Relaxed structures: Ga3Al4P2As5

Biaxial strain was applied to Ga3Al4P2As5 in the (010) plane. Positive strain is tensile. Indices refer to the conventional cell of the ordered crystal (Cm). The atoms and the rest of the lattice relaxed, so that the only stress is the imposed one.

Ga3Al4P2As5 (Cm), -1% biaxial strain in the (010) plane, relaxed in PBEsol (VASP):
{"group": "Cm", "cell": {"a": 17.113, "b": 3.993, "c": 9.617, "beta": 111.99}, "sites": [["Al", "2a", 0.0011, 0, 0.0026], ["Al", "2a", 0.0667, 0.5, 0.7065], ["Al", "2a", 0.2186, 0.5, 0.1384], ["Al", "2a", 0.2864, 0, 0.8628], ["As", "2a", 0.0722, 0.5, 0.9637], ["As", "2a", 0.1416, 0, 0.6795], ["As", "2a", 0.2152, 0.5, 0.3894], ["As", "2a", 0.3569, 0.5, 0.8215], ["As", "2a", 0.4984, 0.5, 0.254], ["Ga", "2a", 0.1444, 0, 0.429], ["Ga", "2a", 0.3595, 0.5, 0.5697], ["Ga", "2a", 0.426, 0, 0.2896], ["P", "2a", 0.287, 0, 0.109], ["P", "2a", 0.426, 0, 0.5343]]}

Ga3Al4P2As5 (Cm), -2% biaxial strain in the (010) plane, relaxed in PBEsol (VASP):
{"group": "Cm", "cell": {"a": 16.94, "b": 4.02, "c": 9.52, "beta": 111.99}, "sites": [["Al", "2a", 0.0015, 0, 0.0026], ["Al", "2a", 0.0671, 0.5, 0.7062], ["Al", "2a", 0.219, 0.5, 0.1379], ["Al", "2a", 0.2868, 0, 0.8627], ["As", "2a", 0.0718, 0.5, 0.9639], ["As", "2a", 0.1412, 0, 0.6798], ["As", "2a", 0.2149, 0.5, 0.3894], ["As", "2a", 0.3565, 0.5, 0.8217], ["As", "2a", 0.498, 0.5, 0.2543], ["Ga", "2a", 0.1448, 0, 0.4287], ["Ga", "2a", 0.3599, 0.5, 0.5695], ["Ga", "2a", 0.4263, 0, 0.2895], ["P", "2a", 0.2866, 0, 0.1092], ["P", "2a", 0.4256, 0, 0.5346]]}

Ga3Al4P2As5 (Cm), -3% biaxial strain in the (010) plane, relaxed in PBEsol (VASP):
{"group": "Cm", "cell": {"a": 16.767, "b": 4.05, "c": 9.423, "beta": 111.99}, "sites": [["Al", "2a", 0.002, 0, 0.0025], ["Al", "2a", 0.0675, 0.5, 0.7059], ["Al", "2a", 0.2195, 0.5, 0.1373], ["Al", "2a", 0.2873, 0, 0.8625], ["As", "2a", 0.0713, 0.5, 0.9642], ["As", "2a", 0.1408, 0, 0.6801], ["As", "2a", 0.2145, 0.5, 0.3893], ["As", "2a", 0.356, 0.5, 0.822], ["As", "2a", 0.4976, 0.5, 0.2547], ["Ga", "2a", 0.1454, 0, 0.4285], ["Ga", "2a", 0.3604, 0.5, 0.5694], ["Ga", "2a", 0.4267, 0, 0.2894], ["P", "2a", 0.2861, 0, 0.1094], ["P", "2a", 0.4251, 0, 0.535]]}

Ga3Al4P2As5 (Cm), -3% biaxial strain in the (010) plane, other dimensions held, relaxed in PBEsol (VASP):
{"group": "Cm", "cell": {"a": 16.767, "b": 3.968, "c": 9.423, "beta": 111.99}, "sites": [["Al", "2a", 0.0015, 0, 0.0028], ["Al", "2a", 0.0669, 0.5, 0.706], ["Al", "2a", 0.2191, 0.5, 0.1375], ["Al", "2a", 0.2868, 0, 0.8627], ["As", "2a", 0.0718, 0.5, 0.9639], ["As", "2a", 0.1413, 0, 0.6799], ["As", "2a", 0.2148, 0.5, 0.389], ["As", "2a", 0.3564, 0.5, 0.8215], ["As", "2a", 0.4981, 0.5, 0.2547], ["Ga", "2a", 0.145, 0, 0.4289], ["Ga", "2a", 0.3599, 0.5, 0.5694], ["Ga", "2a", 0.4264, 0, 0.2897], ["P", "2a", 0.2867, 0, 0.1094], ["P", "2a", 0.4253, 0, 0.5346]]}
